Relaxed structures: Ti2V2W3

In Ti2V2W3, every Ti atom was replaced by Zr, Hf or Ta. Each began in the structure of Ti2V2W3, and the atoms and the lattice relaxed within its symmetry.

Ti2V2W3 (R-3m), relaxed in vdW-DF3-opt2 (Quantum ESPRESSO):
{"group": "R-3m", "cell": {"a": 4.413, "c": 18.761}, "sites": [["Ti", "6c", 0, 0, 0.4246], ["V", "6c", 0, 0, 0.2867], ["W", "3a", 0, 0, 0], ["W", "6c", 0, 0, 0.1448]]}

Ti2V2W3 (R-3m), relaxed in r2SCAN+D3(BJ) (our DFT code):
{"group": "R-3m", "cell": {"a": 4.408, "c": 18.708}, "sites": [["Ti", "6c", 0, 0, 0.4242], ["V", "6c", 0, 0, 0.2864], ["W", "3a", 0, 0, 0], ["W", "6c", 0, 0, 0.145]]}

Ti2V2W3 (R-3m), relaxed in HSE06 (our DFT code):
{"group": "R-3m", "cell": {"a": 4.461, "c": 18.495}, "sites": [["Ti", "6c", 0, 0, 0.4222], ["V", "6c", 0, 0, 0.2847], ["W", "3a", 0, 0, 0], ["W", "6c", 0, 0, 0.1463]]}

Ti2V2W3 (R-3m), relaxed in LDA (SIESTA):
{"group": "R-3m", "cell": {"a": 4.369, "c": 18.573}, "sites": [["Ti", "6c", 0, 0, 0.4247], ["V", "6c", 0, 0, 0.2867], ["W", "3a", 0, 0, 0], ["W", "6c", 0, 0, 0.1447]]}

Zr2V2W3 (R-3m), relaxed in PBEsol (our DFT code):
{"group": "R-3m", "cell": {"a": 4.549, "c": 19.024}, "sites": [["V", "6c", 0, 0, 0.283], ["W", "3a", 0, 0, 0], ["W", "6c", 0, 0, 0.1453], ["Zr", "6c", 0, 0, 0.4213]]}

Zr2V2W3 (R-3m), relaxed in r2SCAN+D3(BJ) (our DFT code):
{"group": "R-3m", "cell": {"a": 4.571, "c": 19.024}, "sites": [["V", "6c", 0, 0, 0.2823], ["W", "3a", 0, 0, 0], ["W", "6c", 0, 0, 0.1458], ["Zr", "6c", 0, 0, 0.4204]]}

Zr2V2W3 (R-3m), relaxed in HSE06 (our DFT code):
{"group": "R-3m", "cell": {"a": 4.596, "c": 19.029}, "sites": [["V", "6c", 0, 0, 0.2812], ["W", "3a", 0, 0, 0], ["W", "6c", 0, 0, 0.147], ["Zr", "6c", 0, 0, 0.4195]]}

Hf2V2W3 (R-3m), relaxed in PBEsol (our DFT code):
{"group": "R-3m", "cell": {"a": 4.526, "c": 19.07}, "sites": [["Hf", "6c", 0, 0, 0.422], ["V", "6c", 0, 0, 0.2836], ["W", "3a", 0, 0, 0], ["W", "6c", 0, 0, 0.1459]]}

Hf2V2W3 (R-3m), relaxed in r2SCAN+D3(BJ) (our DFT code):
{"group": "R-3m", "cell": {"a": 4.544, "c": 19.055}, "sites": [["Hf", "6c", 0, 0, 0.4212], ["V", "6c", 0, 0, 0.2828], ["W", "3a", 0, 0, 0], ["W", "6c", 0, 0, 0.1465]]}

Hf2V2W3 (R-3m), relaxed in HSE06 (our DFT code):
{"group": "R-3m", "cell": {"a": 4.581, "c": 19.052}, "sites": [["Hf", "6c", 0, 0, 0.4202], ["V", "6c", 0, 0, 0.2816], ["W", "3a", 0, 0, 0], ["W", "6c", 0, 0, 0.1477]]}

Ta2V2W3 (R-3m), relaxed in PBEsol (our DFT code):
{"group": "R-3m", "cell": {"a": 4.441, "c": 18.917}, "sites": [["Ta", "6c", 0, 0, 0.4253], ["V", "6c", 0, 0, 0.2859], ["W", "3a", 0, 0, 0], ["W", "6c", 0, 0, 0.1436]]}

Ta2V2W3 (R-3m), relaxed in vdW-DF3-opt2 (Quantum ESPRESSO):
{"group": "R-3m", "cell": {"a": 4.457, "c": 18.973}, "sites": [["Ta", "6c", 0, 0, 0.4252], ["V", "6c", 0, 0, 0.2859], ["W", "3a", 0, 0, 0], ["W", "6c", 0, 0, 0.1437]]}

Ta2V2W3 (R-3m), relaxed in r2SCAN+D3(BJ) (our DFT code):
{"group": "R-3m", "cell": {"a": 4.445, "c": 18.947}, "sites": [["Ta", "6c", 0, 0, 0.4251], ["V", "6c", 0, 0, 0.2858], ["W", "3a", 0, 0, 0], ["W", "6c", 0, 0, 0.1438]]}

Ta2V2W3 (R-3m), relaxed in HSE06 (our DFT code):
{"group": "R-3m", "cell": {"a": 4.478, "c": 18.849}, "sites": [["Ta", "6c", 0, 0, 0.4243], ["V", "6c", 0, 0, 0.2854], ["W", "3a", 0, 0, 0], ["W", "6c", 0, 0, 0.1448]]}

Ta2V2W3 (R-3m), relaxed in LDA (SIESTA):
{"group": "R-3m", "cell": {"a": 4.414, "c": 18.77}, "sites": [["Ta", "6c", 0, 0, 0.4254], ["V", "6c", 0, 0, 0.2861], ["W", "3a", 0, 0, 0], ["W", "6c", 0, 0, 0.1434]]}

Hf2V2W3 (R-3m), held on the lattice of Ti2V2W3, relaxed in r2SCAN (our DFT code):
{"group": "R-3m", "cell": {"a": 4.431, "c": 18.809}, "sites": [["Hf", "6c", 0, 0, 0.4215], ["V", "6c", 0, 0, 0.2836], ["W", "3a", 0, 0, 0], ["W", "6c", 0, 0, 0.146]]}

Hf2V2W3 (R-3m), held on the lattice of Ti2V2W3, relaxed in PBEsol (our DFT code):
{"group": "R-3m", "cell": {"a": 4.397, "c": 18.696}, "sites": [["Hf", "6c", 0, 0, 0.4221], ["V", "6c", 0, 0, 0.2842], ["W", "3a", 0, 0, 0], ["W", "6c", 0, 0, 0.1454]]}

Hf2V2W3 (R-3m), held on the lattice of Ti2V2W3, relaxed in r2SCAN+D3(BJ) (our DFT code):
{"group": "R-3m", "cell": {"a": 4.408, "c": 18.709}, "sites": [["Hf", "6c", 0, 0, 0.4215], ["V", "6c", 0, 0, 0.2837], ["W", "3a", 0, 0, 0], ["W", "6c", 0, 0, 0.1459]]}

Hf2V2W3 (R-3m), held on the lattice of Ti2V2W3, relaxed in HSE06 (our DFT code):
{"group": "R-3m", "cell": {"a": 4.461, "c": 18.494}, "sites": [["Hf", "6c", 0, 0, 0.4202], ["V", "6c", 0, 0, 0.2821], ["W", "3a", 0, 0, 0], ["W", "6c", 0, 0, 0.1469]]}
